Cd6Te5Se (I222)

This crystal was built from CdTe (P3121) by replacing 16.7% of the Te by Se in an ordered pattern.

How was it computed?
The geometry is from PBEsol (our DFT code, 420 eV cutoff) under symmetry constraints. Single-point runs followed with the hybrid HSE06 (our DFT code) and r2SCAN (VASP). Values from the machine-learned potential MACE-MPA-0 follow a separate relaxation.

Computing times, on virtual CPUs of a shared AMD EPYC server
Method | k-points | One run
PBEsol (our DFT code) | 7×7×7 | 3.3 min on 2 CPUs
r2SCAN (VASP) | 7×7×7 | not given
HSE06 (our DFT code) | 7×7×7 | 2.5 min on 16 CPUs
HSE03 (our DFT code) | 7×7×7 | 3.5 min on 16 CPUs
MACE-MPA-0 | n/a | under 1 s on 1 CPU
One run is the wall time to compute the 12-atom cell from scratch, at fixed geometry with those k-points, plus any analysis of its bands, orbitals and charges, which differs between methods.

Spin-orbit coupling is left out of the properties listed below, though the crystal holds Te.

What does the calculation predict?
Band gap (eV): PBEsol gives 0.03, HSE06 gives 0.91, r2SCAN gives 0.63
Formation energy (eV/atom): PBEsol gives −0.327, MACE-MPA-0 gives −0.402
Volume per atom (Å³): PBEsol gives 29.38, MACE-MPA-0 gives 31.26
Bulk modulus (GPa): MACE-MPA-0 gives 42

What is known of its stability?
At 0 K, MACE-MPA-0 finds no imaginary vibration in a supercell of 48 atoms. Its PBEsol energy of mixing from CdTe and CdSe in the P3121 structure is +5 meV/atom.

Where are the atoms?
data_Cd6Te5Se
_symmetry_space_group_name_H-M 'I222'
_symmetry_Int_Tables_number 23
_cell_length_a 4.511
_cell_length_b 7.695
_cell_length_c 20.314
_cell_angle_alpha 90
_cell_angle_beta 90
_cell_angle_gamma 90
loop_
_atom_site_label
_atom_site_fract_x
_atom_site_fract_y
_atom_site_fract_z
Cd1 0.5 0 0.2467
Cd2 0.2387 0.2606 0.0802
Se1 0 0.5 0
Te1 0.5 0 0
Te2 0.2419 0.2411 0.3353